Monoclinic TaV4 from first principles

The starting structure is that of V (Im-3m), with 1/5 of the V replaced by Ta in one ordered arrangement.

Method
PBE: plane-wave DFT (GPAW), gave the structure
PET-OMAD-S: machine-learned potential, relaxed for itself

Computing times, on virtual CPUs of a shared server
Method | k-points | One run
PBE (GPAW) | 10×10×15 | 4.4 min on 8 CPUs
PET-OMAD-S | n/a | under 1 s on 1 CPU
One run is the wall time to compute the 5-atom cell from scratch, at fixed geometry with those k-points, plus any analysis of its bands, orbitals and charges, which differs between methods.

The density of states is a broadened average over interpolated bands, and can be 20% or more from the value at the Fermi level itself.

Properties
Method | Formation energy (eV/atom) | Volume per atom (Å³) | Bulk modulus (GPa) | Density of states at E_F (states/eV per atom)
PBE | 0.044 | 14.58 | n/a | 1.65
PET-OMAD-S | 0.042 | 13.94 | 167 | n/a

It has no band gap in PBE, and the states at the Fermi level are mainly V d.

Stability
At 0 K, PET-OMAD-S finds no imaginary vibration in a supercell of 80 atoms. In PBE it is unstable against its elements.

Structure
{"space_group": "C2/m (No. 12)", "abc_angstrom": [12.653, 4.312, 2.698], "angles": [90, 97.93, 90], "sites": [["V", "4i", 0.3934, 0, 0.0798], ["V", "4i", 0.2057, 0, 0.3008], ["Ta", "2c", 0, 0, 0.5]]}